Relaxed structures: Ge2Sn2STe3

In Ge2Sn2STe3, a fraction x of the S atoms was replaced by Se. Every composition used one cell of 16 atoms with 2 of these sites, and the atoms and the lattice relaxed.

Ge2Sn2STe3 (P4mm), relaxed in SOGGA (VASP):
{"group": "P4mm", "cell": {"a": 4.2, "c": 11.945}, "sites": [["Ge", "1a", 0, 0, 0.9963], ["Ge", "1b", 0.5, 0.5, 0.757], ["S", "1b", 0.5, 0.5, 0.4966], ["Sn", "1a", 0, 0, 0.5018], ["Sn", "1b", 0.5, 0.5, 0.2747], ["Te", "1a", 0, 0, 0.2338], ["Te", "1a", 0, 0, 0.7505], ["Te", "1b", 0.5, 0.5, 0.9892]]}

Ge4Sn4SeSTe6 (I4mm), unstable to distortion according to a learned potential, relaxed in PBEsol (VASP):
{"group": "I4mm", "cell": {"a": 6.005, "c": 24.149}, "sites": [["Ge", "2a", 0, 0, 0.38], ["Ge", "2a", 0, 0, 0.8787], ["Ge", "4b", 0, 0.5, 0.4992], ["S", "2a", 0, 0, 0.7476], ["Se", "2a", 0, 0, 0.2488], ["Sn", "2a", 0, 0, 0.1325], ["Sn", "2a", 0, 0, 0.6378], ["Sn", "4b", 0, 0.5, 0.2518], ["Te", "2a", 0, 0, 0.495], ["Te", "2a", 0, 0, 0.9938], ["Te", "4b", 0, 0.5, 0.1167], ["Te", "4b", 0, 0.5, 0.3751]]}

Ge4Sn4SeSTe6 (I4mm), unstable to distortion according to a learned potential, relaxed in SOGGA (VASP):
{"group": "I4mm", "cell": {"a": 5.963, "c": 23.922}, "sites": [["Ge", "2a", 0, 0, 0.3792], ["Ge", "2a", 0, 0, 0.8774], ["Ge", "4b", 0, 0.5, 0.4983], ["S", "2a", 0, 0, 0.7489], ["Se", "2a", 0, 0, 0.2502], ["Sn", "2a", 0, 0, 0.1326], ["Sn", "2a", 0, 0, 0.6378], ["Sn", "4b", 0, 0.5, 0.2511], ["Te", "2a", 0, 0, 0.4956], ["Te", "2a", 0, 0, 0.9939], ["Te", "4b", 0, 0.5, 0.1171], ["Te", "4b", 0, 0.5, 0.3756]]}

Ge2Sn2SeTe3 (P4mm), relaxed in r2SCAN (VASP):
{"group": "P4mm", "cell": {"a": 4.319, "c": 12.369}, "sites": [["Ge", "1a", 0, 0, 0.005], ["Ge", "1b", 0.5, 0.5, 0.7656], ["Se", "1b", 0.5, 0.5, 0.4899], ["Sn", "1a", 0, 0, 0.508], ["Sn", "1b", 0.5, 0.5, 0.2664], ["Te", "1a", 0, 0, 0.2304], ["Te", "1a", 0, 0, 0.7473], ["Te", "1b", 0.5, 0.5, 0.9874]]}

Ge2Sn2SeTe3 (P4mm), relaxed in PBEsol (VASP):
{"group": "P4mm", "cell": {"a": 4.262, "c": 12.095}, "sites": [["Ge", "1a", 0, 0, 0.7585], ["Ge", "1b", 0.5, 0.5, 0.9987], ["Se", "1a", 0, 0, 0.4988], ["Sn", "1a", 0, 0, 0.2661], ["Sn", "1b", 0.5, 0.5, 0.5042], ["Te", "1a", 0, 0, 0.9891], ["Te", "1b", 0.5, 0.5, 0.2339], ["Te", "1b", 0.5, 0.5, 0.7509]]}

Ge2Sn2SeTe3 (P4mm), relaxed in SOGGA (VASP):
{"group": "P4mm", "cell": {"a": 4.232, "c": 11.983}, "sites": [["Ge", "1a", 0, 0, 0.9967], ["Ge", "1b", 0.5, 0.5, 0.7565], ["Se", "1b", 0.5, 0.5, 0.5015], ["Sn", "1a", 0, 0, 0.5025], ["Sn", "1b", 0.5, 0.5, 0.2659], ["Te", "1a", 0, 0, 0.2348], ["Te", "1a", 0, 0, 0.7519], ["Te", "1b", 0.5, 0.5, 0.9901]]}
